Computed properties of Ta2Zr2S6TeSe (Cm)

Ta2Zr2S6TeSe was derived from NbPtS3Se (Pm; itself made from PtS2 by substitution) by replacing 50% of the Se by Te in an ordered pattern, then replacing Nb by Ta, then replacing Pt by Zr.

How was it computed?
The geometry is from r2SCAN (our DFT code, 500 eV cutoff) under symmetry constraints. Values from the hybrid HSE06 (our DFT code), PBEsol (our DFT code) and the machine-learned potential PET-OMAD-S follow a separate relaxation.

Computing times, on virtual CPUs of a shared AMD EPYC server
Method | k-points | One run
r2SCAN (our DFT code) | 6×6×6 | 3.6 min on 1 CPU
r2SCAN (VASP) | 6×6×6 | not given
PBEsol (our DFT code) | 6×6×6 | 2.1 min on 1 CPU
HSE06 (our DFT code) | 6×6×6 | 1.8 min on 12 CPUs
PET-OMAD-S | n/a | under 1 s on 1 CPU
One run is the wall time to compute the 12-atom cell from scratch, at fixed geometry with those k-points, plus any analysis of its bands, orbitals and charges, which differs between methods.

The formation energy's elemental references include the S8 molecule. HSE06 tends to make a metal's bands too wide and its moments too large, so a GGA is often nearer to measurement. The density of states is a broadened average over interpolated bands, and can be 20% or more from the value at the Fermi level itself.

Where are the atoms?
data_Ta2Zr2S6TeSe
_symmetry_space_group_name_H-M 'Cm'
_symmetry_Int_Tables_number 8
_cell_length_a 12.422
_cell_length_b 7.146
_cell_length_c 8.917
_cell_angle_alpha 90
_cell_angle_beta 133.76
_cell_angle_gamma 90
loop_
_atom_site_label
_atom_site_fract_x
_atom_site_fract_y
_atom_site_fract_z
S1 0.4783 0.2498 0.7801
S2 0.2902 0 0.2367
S3 0.7884 0 0.2314
S4 0.0248 0.2498 0.2337
Te1 0.6883 0 0.713
Se1 0.2076 0 0.7534
Ta1 0.2508 0.2461 0.0062
Zr1 0.01 0 0.0137
Zr2 0.5078 0 0.0118

What is known of its stability?
At 0 K, PET-OMAD-S finds no imaginary vibration at the zone centre.

What does the calculation predict?
Method | Formation energy (eV/atom) | Volume per atom (Å³) | Bulk modulus (GPa) | Density of states within 0.4 eV of E_F (states/eV per atom)
r2SCAN | −1.346 | 23.82 | n/a | 0.41
HSE06 | −1.293 | 24.84 | n/a | 0.32
PBEsol | −1.201 | 21.77 | n/a | 0.39
PET-OMAD-S | −1.205 | 21.87 | 28 | n/a

It has no band gap in r2SCAN, and the states at the Fermi level are mainly Ta d and Zr d. It has none in HSE06 either.